Relaxed structures: ZrTiMoN3

In ZrTiMoN3, a fraction x of the Zr atoms was replaced by Hf. Every composition used one cell of 12 atoms with 2 of these sites, and the atoms and the lattice relaxed.

ZrTiMoN3 (Pm), relaxed in PBE (GPAW):
{"group": "Pm", "cell": {"a": 5.431, "b": 3.074, "c": 7.652, "beta": 90.82}, "sites": [["Mo", "1a", 0.6496, 0, 0.682], ["Mo", "1b", 0.8232, 0.5, 0.3261], ["N", "1a", 0.3196, 0, 0.8427], ["N", "1a", 0.6501, 0, 0.1544], ["N", "1a", 0.982, 0, 0.4949], ["N", "1b", 0.1907, 0.5, 0.1837], ["N", "1b", 0.5014, 0.5, 0.4982], ["N", "1b", 0.8332, 0.5, 0.8372], ["Ti", "1a", 0.3815, 0, 0.3244], ["Ti", "1b", 0.5071, 0.5, 0.9774], ["Zr", "1a", 0.9994, 0, 0.0211], ["Zr", "1b", 0.1621, 0.5, 0.6579]]}

HfZrTi2Mo2N6 (Pm), relaxed in PBE (GPAW):
{"group": "Pm", "cell": {"a": 5.417, "b": 3.076, "c": 7.657, "beta": 91.04}, "sites": [["Hf", "1a", 0.0013, 0, 0.0195], ["Mo", "1a", 0.6504, 0, 0.6834], ["Mo", "1b", 0.8185, 0.5, 0.3272], ["N", "1a", 0.318, 0, 0.8428], ["N", "1a", 0.6535, 0, 0.1523], ["N", "1a", 0.9803, 0, 0.4947], ["N", "1b", 0.1873, 0.5, 0.1811], ["N", "1b", 0.4994, 0.5, 0.4996], ["N", "1b", 0.8367, 0.5, 0.8399], ["Ti", "1a", 0.3854, 0, 0.3253], ["Ti", "1b", 0.5086, 0.5, 0.9768], ["Zr", "1b", 0.1608, 0.5, 0.6574]]}

HfTiMoN3 (Pm), relaxed in PBE (GPAW):
{"group": "Pm", "cell": {"a": 5.433, "b": 3.073, "c": 7.632, "beta": 90.9}, "sites": [["Hf", "1a", 0.0016, 0, 0.0209], ["Hf", "1b", 0.1582, 0.5, 0.6568], ["Mo", "1a", 0.6528, 0, 0.6852], ["Mo", "1b", 0.8168, 0.5, 0.3275], ["N", "1a", 0.3153, 0, 0.8394], ["N", "1a", 0.6528, 0, 0.1515], ["N", "1a", 0.9818, 0, 0.497], ["N", "1b", 0.187, 0.5, 0.1818], ["N", "1b", 0.4958, 0.5, 0.5016], ["N", "1b", 0.841, 0.5, 0.8393], ["Ti", "1a", 0.3863, 0, 0.3251], ["Ti", "1b", 0.5107, 0.5, 0.974]]}
